Relaxed structures: ZnS

A uniaxial stress strained ZnS along [1-100]. Positive strain is tensile. The atoms and the rest of the lattice relaxed, so that the only stress is the imposed one.

ZnS (P63mc), -3% uniaxial strain along [1-100], relaxed in PBE (VASP):
{"group": "Cmc2_1", "cell": {"a": 3.894, "b": 6.462, "c": 6.338}, "sites": [["S", "4a", 0, 0.3275, 0.6266], ["Zn", "4a", 0, 0.3334, 0.9984]]}

ZnS (P63mc), -3% uniaxial strain along [1-100], relaxed in LDA (SIESTA):
{"group": "Cmc2_1", "cell": {"a": 3.796, "b": 6.284, "c": 6.169}, "sites": [["S", "4a", 0, 0.3252, 0.6268], ["Zn", "4a", 0, 0.3347, 0.9982]]}

ZnS (P63mc), -1.5% uniaxial strain along [1-100], relaxed in PBE (VASP):
{"group": "Cmc2_1", "cell": {"a": 3.869, "b": 6.562, "c": 6.323}, "sites": [["S", "4a", 0, 0.3306, 0.6259], ["Zn", "4a", 0, 0.3332, 0.9991]]}

ZnS (P63mc), -1.5% uniaxial strain along [1-100], relaxed in LDA (SIESTA):
{"group": "Cmc2_1", "cell": {"a": 3.766, "b": 6.382, "c": 6.154}, "sites": [["S", "4a", 0, 0.3296, 0.6261], ["Zn", "4a", 0, 0.3338, 0.9989]]}

ZnS (P63mc), +1.5% uniaxial strain along [1-100], relaxed in PBE (VASP):
{"group": "Cmc2_1", "cell": {"a": 3.825, "b": 6.762, "c": 6.29}, "sites": [["S", "4a", 0, 0.3359, 0.1246], ["Zn", "4a", 0, 0.3333, 0.5004]]}

ZnS (P63mc), +1.5% uniaxial strain along [1-100], relaxed in LDA (SIESTA):
{"group": "Cmc2_1", "cell": {"a": 3.714, "b": 6.576, "c": 6.117}, "sites": [["S", "4a", 0, 0.3367, 0.1247], ["Zn", "4a", 0, 0.333, 0.5003]]}

ZnS (P63mc), +3% uniaxial strain along [1-100], relaxed in PBE (VASP):
{"group": "Cmc2_1", "cell": {"a": 3.805, "b": 6.862, "c": 6.272}, "sites": [["S", "4a", 0, 0.3384, 0.124], ["Zn", "4a", 0, 0.3328, 0.501]]}

ZnS (P63mc), +3% uniaxial strain along [1-100], relaxed in PBEsol (GPAW):
{"group": "Cmc2_1", "cell": {"a": 3.74, "b": 6.75, "c": 6.173}, "sites": [["S", "4a", 0, 0.3387, 0.124], ["Zn", "4a", 0, 0.3331, 0.501]]}

ZnS (P63mc), +3% uniaxial strain along [1-100], relaxed in LDA (SIESTA):
{"group": "Cmc2_1", "cell": {"a": 3.691, "b": 6.673, "c": 6.095}, "sites": [["S", "4a", 0, 0.3397, 0.1238], ["Zn", "4a", 0, 0.3326, 0.5012]]}

ZnS (P63mc), +3% uniaxial strain along [1-100], other dimensions held, relaxed in PBE (VASP):
{"group": "Cmc2_1", "cell": {"a": 3.846, "b": 6.862, "c": 6.308}, "sites": [["S", "4a", 0, 0.337, 0.124], ["Zn", "4a", 0, 0.3329, 0.501]]}

ZnS (P63mc), +3% uniaxial strain along [1-100], other dimensions held, relaxed in LDA (SIESTA):
{"group": "Cmc2_1", "cell": {"a": 3.74, "b": 6.673, "c": 6.135}, "sites": [["S", "4a", 0, 0.3376, 0.1238], ["Zn", "4a", 0, 0.3329, 0.5012]]}
